Relaxed structures: IrBiS

In IrBiS, every Bi atom was replaced by P or As. Each began in the structure of IrBiS, and the atoms and the lattice relaxed within its symmetry.

IrBiS (P213), relaxed in vdW-DF3-opt2 (Quantum ESPRESSO):
{"group": "P2_13", "cell": {"a": 6.186}, "sites": [["Bi", "4a", 0.13, 0.63, 0.87], ["Ir", "4a", 0.024, 0.024, 0.024], ["S", "4a", 0.1177, 0.8823, 0.3823]]}

IrAsS (P213), relaxed in vdW-DF3-opt2 (Quantum ESPRESSO):
{"group": "P2_13", "cell": {"a": 5.83}, "sites": [["As", "4a", 0.1184, 0.6184, 0.8816], ["Ir", "4a", 0.0048, 0.0048, 0.0048], ["S", "4a", 0.1137, 0.8863, 0.3863]]}
